Cubic Au4NF from first principles

This crystal was modelled from Ag4NF (P-43m; itself made from Cu2O by substitution) by replacing Ag by Au.

Method
PBEsol: plane-wave DFT (VASP), gave the structure
mBJ: DFT with a model potential (VASP), at the PBEsol geometry
PET-MAD-S 1.6: machine-learned potential, relaxed for itself

Computing times, on virtual CPUs of a shared server
Method | k-points | One run
PBEsol (VASP) | 8×8×8 | 66 s on 1 CPU
mBJ (VASP) | 8×8×8 | 5.7 min on 1 CPU
PET-MAD-S 1.6 | n/a | under 1 s on 1 CPU
One run is the wall time to compute the 6-atom cell from scratch, at fixed geometry with those k-points, plus any analysis of its bands, orbitals and charges, which differs between methods.

A machine-learned potential finds that this structure, once disturbed, distorts and gains at least 140 meV per atom.

Structure
The crystal is cubic (P-43m). Its primitive cell in extended XYZ format, in Å:
6
Lattice="4.7758 0 0 0 4.7758 0 0 0 4.7758" pbc="T T T"
N 0 0 0
F 2.388 2.388 2.388
Au 1.135 1.135 3.64
Au 3.64 1.135 1.135
Au 1.135 3.64 1.135
Au 3.64 3.64 3.64

Properties
Property | PBEsol | mBJ | PET-MAD-S 1.6
Band gap (eV) | 0.00 | 0.18 | n/a
Formation energy (eV/atom) | 0.459 | n/a | 0.365
Volume per atom (Å³) | 18.15 | n/a | 18.66

It has no band gap in PBEsol.

Stability
At 0 K, PET-MAD-S 1.6 finds it unstable against strain. In PBEsol it is unstable against its elements.